Computed properties of Cu3Co (Imm2)

Cu3Co was built from Ru3Co (Imm2; itself made from Ru by substitution) by replacing Ru by Cu.

VASP relaxed the cell in PBEsol, with PBE PAW potentials (Co, Cu), a 500 eV cutoff, Gaussian smearing of 0.1 eV. A copy was also relaxed with the machine-learned potential MACE-MPA-0.

Computing times, on virtual CPUs of a shared server
Method | k-points | One run
PBEsol (VASP) | 13×13×13 | 3.3 min on 2 CPUs
revTPSS (VASP) | 13×13×13 | 8.5 min on 8 CPUs
MACE-MPA-0 | n/a | under 1 s on 1 CPU
One run is the wall time to compute the 4-atom cell from scratch, at fixed geometry with those k-points, plus any analysis of its bands, orbitals and charges, which differs between methods.

The density of states is a broadened average over interpolated bands, and can be 20% or more from the value at the Fermi level itself. The Fermi velocity is from interpolated bands, which at times puts it 10 to 20% too low. Bulk Cu3Co was computed with parallel spins. At its relaxed geometry under PBEsol, the lower of two antiparallel starts ends within 15 meV per magnetic atom, so the true order is left open.

The crystal is orthorhombic (Imm2). Its primitive cell in extended XYZ format, in Å:
4
Lattice="-2.4337 0 0 0 0 -4.4031 1.2168 -4.1373 -2.2016" pbc="T T T"
Co -1.217 0 -0.704
Cu -1.217 -2.081 -3.696
Cu 0 -2.056 -1.494
Cu 0 0 -2.912

Property | PBEsol | MACE-MPA-0
Formation energy (eV/atom) | 0.136 | 0.127
Spin moment per atom (μB) | 0.30 | n/a
Volume per atom (Å³) | 11.08 | 11.71
Bulk modulus (GPa) | n/a | 145
Density of states at E_F (states/eV per atom) | 0.78 | n/a
Mean Fermi velocity (10⁵ m/s) | 3.0 | n/a

It has no band gap in PBEsol, and the states at the Fermi level are mainly Co d and Cu d. Local-orbital PBE in the program CP2K has no result, as it didn't converge within the allowed steps.

At 0 K, MACE-MPA-0 finds no imaginary vibration in a supercell of 64 atoms. In PBEsol it is unstable against its elements.